Relaxed structures: La2FeZnO6

Hydrostatic pressure was applied to La2FeZnO6. The atoms and the lattice relaxed at each pressure.

La2FeZnO6 (R-3), spin-polarized, relaxed in PBEsol:
{"group": "R-3", "cell": {"a": 5.504, "c": 13.057}, "sites": [["Fe", "3b", 0, 0, 0.5], ["La", "6c", 0, 0, 0.2511], ["O", "18f", 0.017, 0.4454, 0.2477], ["Zn", "3a", 0, 0, 0]]}

La2FeZnO6 (R-3), spin-polarized, relaxed in HSE06:
{"group": "R-3", "cell": {"a": 5.535, "c": 13.122}, "sites": [["Fe", "3b", 0, 0, 0.5], ["La", "6c", 0, 0, 0.2514], ["O", "18f", 0.0185, 0.4443, 0.247], ["Zn", "3a", 0, 0, 0]]}

La2FeZnO6 (R-3), at 5 GPa, spin-polarized, relaxed in PBEsol:
{"group": "R-3", "cell": {"a": 5.455, "c": 12.945}, "sites": [["Fe", "3b", 0, 0, 0.5], ["La", "6c", 0, 0, 0.2507], ["O", "18f", 0.0158, 0.4475, 0.2477], ["Zn", "3a", 0, 0, 0]]}

La2FeZnO6 (R-3), at 5 GPa, spin-polarized, relaxed in r2SCAN (doubtful):
{"group": "R-3", "cell": {"a": 5.519, "c": 13.192}, "sites": [["Fe", "3b", 0, 0, 0.5], ["La", "6c", 0, 0, 0.2502], ["O", "18f", 0.0112, 0.4434, 0.2487], ["Zn", "3a", 0, 0, 0]]}

La2FeZnO6 (R-3), at 5 GPa, spin-polarized, relaxed in HSE06:
{"group": "R-3", "cell": {"a": 5.486, "c": 13.005}, "sites": [["Fe", "3b", 0, 0, 0.5], ["La", "6c", 0, 0, 0.251], ["O", "18f", 0.0172, 0.4463, 0.247], ["Zn", "3a", 0, 0, 0]]}

La2FeZnO6 (R-3), at 10 GPa, spin-polarized, relaxed in PBEsol:
{"group": "R-3", "cell": {"a": 5.411, "c": 12.848}, "sites": [["Fe", "3b", 0, 0, 0.5], ["La", "6c", 0, 0, 0.2505], ["O", "18f", 0.0149, 0.4495, 0.2478], ["Zn", "3a", 0, 0, 0]]}

La2FeZnO6 (R-3), at 10 GPa, spin-polarized, relaxed in r2SCAN (doubtful):
{"group": "R-3", "cell": {"a": 5.475, "c": 13.082}, "sites": [["Fe", "3b", 0, 0, 0.5], ["La", "6c", 0, 0, 0.25], ["O", "18f", 0.0104, 0.4452, 0.2487], ["Zn", "3a", 0, 0, 0]]}

La2FeZnO6 (R-3), at 10 GPa, spin-polarized, relaxed in HSE06:
{"group": "R-3", "cell": {"a": 5.442, "c": 12.903}, "sites": [["Fe", "3b", 0, 0, 0.5], ["La", "6c", 0, 0, 0.2508], ["O", "18f", 0.0163, 0.4482, 0.247], ["Zn", "3a", 0, 0, 0]]}

La2FeZnO6 (R-3), at 15 GPa, spin-polarized, relaxed in PBEsol:
{"group": "R-3", "cell": {"a": 5.371, "c": 12.765}, "sites": [["Fe", "3b", 0, 0, 0.5], ["La", "6c", 0, 0, 0.2504], ["O", "18f", 0.0141, 0.4514, 0.2478], ["Zn", "3a", 0, 0, 0]]}

La2FeZnO6 (R-3), at 15 GPa, spin-polarized, relaxed in r2SCAN (doubtful):
{"group": "R-3", "cell": {"a": 5.435, "c": 12.986}, "sites": [["Fe", "3b", 0, 0, 0.5], ["La", "6c", 0, 0, 0.2499], ["O", "18f", 0.0098, 0.4468, 0.2488], ["Zn", "3a", 0, 0, 0]]}

La2FeZnO6 (R-3), at 15 GPa, spin-polarized, relaxed in HSE06:
{"group": "R-3", "cell": {"a": 5.402, "c": 12.812}, "sites": [["Fe", "3b", 0, 0, 0.5], ["La", "6c", 0, 0, 0.2506], ["O", "18f", 0.0154, 0.4499, 0.247], ["Zn", "3a", 0, 0, 0]]}

La2FeZnO6 (R-3), at 20 GPa, spin-polarized, relaxed in PBEsol:
{"group": "R-3", "cell": {"a": 5.334, "c": 12.688}, "sites": [["Fe", "3b", 0, 0, 0.5], ["La", "6c", 0, 0, 0.2502], ["O", "18f", 0.0135, 0.4531, 0.2478], ["Zn", "3a", 0, 0, 0]]}

La2FeZnO6 (R-3), at 20 GPa, spin-polarized, relaxed in r2SCAN (doubtful):
{"group": "R-3", "cell": {"a": 5.399, "c": 12.9}, "sites": [["Fe", "3b", 0, 0, 0.5], ["La", "6c", 0, 0, 0.2498], ["O", "18f", 0.0093, 0.4482, 0.2488], ["Zn", "3a", 0, 0, 0]]}

La2FeZnO6 (R-3), at 20 GPa, spin-polarized, relaxed in HSE06:
{"group": "R-3", "cell": {"a": 5.366, "c": 12.734}, "sites": [["Fe", "3b", 0, 0, 0.5], ["La", "6c", 0, 0, 0.2505], ["O", "18f", 0.0147, 0.4514, 0.2471], ["Zn", "3a", 0, 0, 0]]}
